Computed properties of Ce2GaSb4As (Cmmm)

Ce2GaSb4As was built from Ce2GaSb4As (I4mm; itself made from CeGeBi2 by substitution) by rearranging the Ga and As atoms into a pattern of space group Cmmm.

Method
Structure relaxed by PBEsol in the program GPAW. Relaxed separately: the machine-learned potential PET-OMat-S.

Computing times, on virtual CPUs of a shared server
Method | k-points | One run
PBEsol (GPAW) | 5×5×5 | 18 min on 8 CPUs
PET-OMat-S | n/a | under 1 s on 1 CPU
One run is the wall time to compute the 16-atom cell from scratch, at fixed geometry with those k-points, plus any analysis of its bands, orbitals and charges, which differs between methods.

Structure
The crystal is orthorhombic (Cmmm). Its primitive cell in extended XYZ format, in Å:
16
Lattice="4.4117 -4.4117 0 -4.415 -4.415 0 2.2075 2.2075 -9.6827" pbc="T T T"
Ga 0 0 -7.393
Ga -2.207 -2.207 -2.29
As -0.002 -4.413 -7.376
As 2.206 -2.206 -2.307
Sb 2.212 -4.42 -4.841
Sb 2.199 0.008 -4.841
Sb 4.42 -2.212 -4.841
Sb -0.008 -2.199 -4.841
Sb 2.2 -4.469 0
Sb -2.203 -4.357 0
Sb -0.058 -2.212 0
Sb 0.054 -6.614 0
Ce 0 0 -2.318
Ce -0.002 -4.413 -2.341
Ce 2.206 -2.206 -7.342
Ce -2.207 -2.207 -7.365

Properties
Method | Formation energy (eV/atom) | Volume per atom (Å³) | Bulk modulus (GPa)
PBEsol | −0.597 | 23.57 | n/a
PET-OMat-S | −0.558 | 25.04 | 58

It has no band gap in PBEsol.

Stability
At 0 K, PET-OMat-S finds no imaginary vibration in a supercell of 64 atoms.